Relaxed structures: Ge7Si

One point defect at a time was put into Ge7Si: Si vacancy; Si-on-Ge antisite (site 5 of 7). The perfect cell has 32 atoms. Its lattice was held, and the atoms relaxed.

A neutral Si vacancy in Ge7Si (P3m1), 32-atom cell, spin-polarized, relaxed in PBEsol (Quantum ESPRESSO):
{"group": "P3m1", "cell": {"a": 7.955, "c": 13.053}, "sites": [["Ge", "1a", 0, 0, 0.7959], ["Ge", "1b", "1/3", "2/3", 0.1516], ["Ge", "1b", "1/3", "2/3", 0.3481], ["Ge", "1c", "2/3", "1/3", 0.0948], ["Ge", "1c", "2/3", "1/3", 0.4091], ["Ge", "1c", "2/3", "1/3", 0.5976], ["Ge", "1c", "2/3", "1/3", 0.9071], ["Ge", "3d", 0.0003, 0.5002, 0.8429], ["Ge", "3d", 0.1588, 0.3176, 0.8965], ["Ge", "3d", 0.1609, 0.3219, 0.6076], ["Ge", "3d", 0.1646, 0.3292, 0.0872], ["Ge", "3d", 0.1655, 0.331, 0.4169], ["Ge", "3d", 0.3308, 0.1654, 0.3472], ["Ge", "3d", 0.3311, 0.1656, 0.157], ["Si", "3d", 0.5007, 0.0014, 0.6581]]}

A neutral Si-on-Ge antisite (site 5 of 7) in Ge7Si (P3m1), 32-atom cell, relaxed in PBEsol (Quantum ESPRESSO):
{"group": "P3m1", "cell": {"a": 7.955, "c": 13.053}, "sites": [["Ge", "1a", 0, 0, 0.1594], ["Ge", "1b", "1/3", "2/3", 0.0923], ["Ge", "1b", "1/3", "2/3", 0.4087], ["Ge", "1b", "1/3", "2/3", 0.5967], ["Ge", "1b", "1/3", "2/3", 0.9049], ["Ge", "1c", "2/3", "1/3", 0.8411], ["Ge", "3d", 0.0002, 0.5001, 0.345], ["Ge", "3d", 0.1667, 0.3334, 0.8408], ["Ge", "3d", 0.3291, 0.1645, 0.4075], ["Ge", "3d", 0.3325, 0.1662, 0.093], ["Ge", "3d", 0.3328, 0.1664, 0.5959], ["Ge", "3d", 0.3329, 0.1665, 0.9052], ["Ge", "3d", 0.5, 0, 0.1558], ["Si", "1a", 0, 0, 0.3455], ["Si", "1c", "2/3", "1/3", 0.6551], ["Si", "3d", 0.1666, 0.3332, 0.6556]]}
